Crystal record: MgCd3SnSiO8 (R3m)

This crystal was built from Mg4SnSiO8 (F-43m; itself made from Mg2SiO4 by substitution) by replacing 75% of the Mg by Cd in an ordered pattern.

Structure relaxed by PBEsol in a DFT program. Relaxed separately: the machine-learned potential SevenNet-0 and r2SCAN.

Computing times, on virtual CPUs of a shared Intel Xeon (Granite Rapids) server
Method | k-points | One run
PBEsol | 6×6×6 | 2.2 min on 1 CPU
r2SCAN | 6×6×6 | 74 s on 1 CPU
SevenNet-0 | n/a | under 1 s on 1 CPU
One run is the wall time to compute the 14-atom cell from scratch, at fixed geometry with those k-points, plus any analysis of its bands, orbitals and charges, which differs between methods.

{"space_group": "R3m (No. 160, hexagonal axes)", "abc_angstrom": [6.153, 6.153, 15.637], "angles": [90, 90, 120], "sites": [["O", "9b", 0.3493, 0.1746, 0.0368], ["O", "3a", 0, 0, 0.8716], ["O", "9b", 0.1508, 0.3015, 0.219], ["O", "3a", 0, 0, 0.3585], ["Cd", "9b", 0.01, 0.505, 0.1255], ["Mg", "3a", 0, 0, 0.6278], ["Si", "3a", 0, 0, 0.2517], ["Sn", "3a", 0, 0, 0.9965]]}

At 0 K, SevenNet-0 finds no imaginary vibration at the zone centre. Its PBEsol energy of mixing from Mg4SnSiO8 and Cd4SnSiO8 in the F-43m structure is +22 meV/atom.

Property | Method and value
Band gap (eV) | PBEsol gives 0.92, r2SCAN gives 1.58
Formation energy (eV/atom) | PBEsol gives −1.742, SevenNet-0 gives −1.719, r2SCAN gives −1.909
Volume per atom (Å³) | PBEsol gives 12.21, SevenNet-0 gives 12.73, r2SCAN gives 12.24
Bulk modulus (GPa) | SevenNet-0 gives 129
Harmonic-mean electron mass (m_e) | PBEsol gives 0.227
Harmonic-mean hole mass (m_e) | PBEsol gives 1.31

In PBEsol the gap is direct; the valence edge is mainly O p; the conduction edge is mainly Cd s and O s.